Relaxed structures: PaOBr3

Shear strain was applied to PaOBr3 between [100] and [010]. The strain is the decrease of the right angle between them, in hundredths of a radian. Only the atoms relaxed in the strained cells.

PaOBr3 (C2/m), relaxed in r2SCAN+D3(BJ):
{"group": "C2/m", "cell": {"a": 16.986, "b": 3.998, "c": 9.78, "beta": 118.71}, "sites": [["Br", "4i", 0.0415, 0, 0.2505], ["Br", "4i", 0.1212, 0.5, 0.6451], ["Br", "4i", 0.1666, 0.5, 0.0673], ["O", "4i", 0.2305, 0.5, 0.4156], ["Pa", "4i", 0.2127, 0, 0.3155]]}

PaOBr3 (C2/m), relaxed in rVV10:
{"group": "C2/m", "cell": {"a": 16.839, "b": 4.035, "c": 9.742, "beta": 118.69}, "sites": [["Br", "4i", 0.0371, 0, 0.2475], ["Br", "4i", 0.1182, 0.5, 0.6453], ["Br", "4i", 0.165, 0.5, 0.0593], ["O", "4i", 0.2295, 0.5, 0.4132], ["Pa", "4i", 0.2117, 0, 0.3122]]}

PaOBr3 (C2/m), +1.2% shear strain between [100] and [010], relaxed in r2SCAN+D3(BJ):
{"group": "P-1", "cell": {"a": 3.998, "b": 8.702, "c": 9.58, "alpha": 64.47, "beta": 78.23, "gamma": 77.41}, "sites": [["Br", "2i", 0.0461, 0.1672, 0.7498], ["Br", "2i", 0.3356, 0.2661, 0.0673], ["Br", "2i", 0.3711, 0.5974, 0.6449], ["O", "2i", 0.2697, 0.0454, 0.4157], ["Pa", "2i", 0.2119, 0.8901, 0.6845]]}

PaOBr3 (C2/m), +1.2% shear strain between [100] and [010], relaxed in rVV10:
{"group": "P-1", "cell": {"a": 4.035, "b": 8.635, "c": 9.537, "alpha": 64.58, "beta": 78.06, "gamma": 77.18}, "sites": [["Br", "2i", 0.0408, 0.1731, 0.7527], ["Br", "2i", 0.3373, 0.2711, 0.0593], ["Br", "2i", 0.3743, 0.5913, 0.6451], ["O", "2i", 0.2709, 0.0455, 0.4132], ["Pa", "2i", 0.2108, 0.8888, 0.6878]]}

PaOBr3 (C2/m), +2.4% shear strain between [100] and [010], relaxed in r2SCAN+D3(BJ):
{"group": "P-1", "cell": {"a": 3.998, "b": 8.679, "c": 9.571, "alpha": 64.59, "beta": 78.5, "gamma": 78.06}, "sites": [["Br", "2i", 0.0507, 0.1665, 0.7504], ["Br", "2i", 0.3375, 0.2669, 0.0675], ["Br", "2i", 0.3636, 0.5974, 0.6443], ["O", "2i", 0.27, 0.0454, 0.4157], ["Pa", "2i", 0.2111, 0.8898, 0.6844]]}

PaOBr3 (C2/m), +2.4% shear strain between [100] and [010], relaxed in rVV10:
{"group": "P-1", "cell": {"a": 4.035, "b": 8.612, "c": 9.528, "alpha": 64.7, "beta": 78.33, "gamma": 77.83}, "sites": [["Br", "2i", 0.0446, 0.1723, 0.7535], ["Br", "2i", 0.3395, 0.2718, 0.0594], ["Br", "2i", 0.3668, 0.5913, 0.6446], ["O", "2i", 0.2711, 0.0456, 0.4132], ["Pa", "2i", 0.2099, 0.8886, 0.6878]]}

PaOBr3 (C2/m), +3.6% shear strain between [100] and [010], relaxed in r2SCAN+D3(BJ):
{"group": "P-1", "cell": {"a": 3.999, "b": 8.657, "c": 9.561, "alpha": 64.72, "beta": 78.76, "gamma": 78.72}, "sites": [["Br", "2i", 0.0554, 0.1659, 0.751], ["Br", "2i", 0.3395, 0.2674, 0.0676], ["Br", "2i", 0.356, 0.5974, 0.6438], ["O", "2i", 0.2702, 0.0455, 0.4157], ["Pa", "2i", 0.2103, 0.8896, 0.6844]]}

PaOBr3 (C2/m), +3.6% shear strain between [100] and [010], relaxed in rVV10:
{"group": "P-1", "cell": {"a": 4.036, "b": 8.589, "c": 9.518, "alpha": 64.83, "beta": 78.59, "gamma": 78.48}, "sites": [["Br", "2i", 0.0484, 0.1716, 0.7542], ["Br", "2i", 0.3416, 0.2723, 0.0595], ["Br", "2i", 0.3593, 0.5913, 0.6441], ["O", "2i", 0.2713, 0.0457, 0.4132], ["Pa", "2i", 0.2091, 0.8883, 0.6877]]}
